Relaxed structures: RhNi2Al3

In RhNi2Al3, every Ni atom was replaced by Co or Ru. Each began in the structure of RhNi2Al3, and the atoms and the lattice relaxed within its symmetry.

RhNi2Al3 (P-3m1), relaxed in RPBE (Quantum ESPRESSO):
{"group": "P-3m1", "cell": {"a": 4.18, "c": 5.137}, "sites": [["Al", "1b", 0, 0, 0.5], ["Al", "2d", "1/3", "2/3", 0.1757], ["Ni", "2d", "1/3", "2/3", 0.6697], ["Rh", "1a", 0, 0, 0]]}

RhNi2Al3 (P-3m1), relaxed in LAK (VASP):
{"group": "P-3m1", "cell": {"a": 4.15, "c": 5.104}, "sites": [["Al", "1b", 0, 0, 0.5], ["Al", "2d", "1/3", "2/3", 0.1758], ["Ni", "2d", "1/3", "2/3", 0.6688], ["Rh", "1a", 0, 0, 0]]}

RhRu2Al3 (P-3m1), relaxed in RPBE (Quantum ESPRESSO):
{"group": "P-3m1", "cell": {"a": 4.266, "c": 5.224}, "sites": [["Al", "1b", 0, 0, 0.5], ["Al", "2d", "1/3", "2/3", 0.1686], ["Rh", "1a", 0, 0, 0], ["Ru", "2d", "1/3", "2/3", 0.6679]]}

RhRu2Al3 (P-3m1), relaxed in LAK (VASP):
{"group": "P-3m1", "cell": {"a": 4.254, "c": 5.207}, "sites": [["Al", "1b", 0, 0, 0.5], ["Al", "2d", "1/3", "2/3", 0.17], ["Rh", "1a", 0, 0, 0], ["Ru", "2d", "1/3", "2/3", 0.6692]]}

RhRu2Al3 (P-3m1), relaxed in LDA (SIESTA):
{"group": "P-3m1", "cell": {"a": 4.179, "c": 5.119}, "sites": [["Al", "1b", 0, 0, 0.5], ["Al", "2d", "1/3", "2/3", 0.168], ["Rh", "1a", 0, 0, 0], ["Ru", "2d", "1/3", "2/3", 0.6679]]}

RhRu2Al3 (P-3m1), held on the lattice of RhNi2Al3, relaxed in PBE (VASP):
{"group": "P-3m1", "cell": {"a": 4.15, "c": 5.102}, "sites": [["Al", "1b", 0, 0, 0.5], ["Al", "2d", "1/3", "2/3", 0.1683], ["Rh", "1a", 0, 0, 0], ["Ru", "2d", "1/3", "2/3", 0.6682]]}
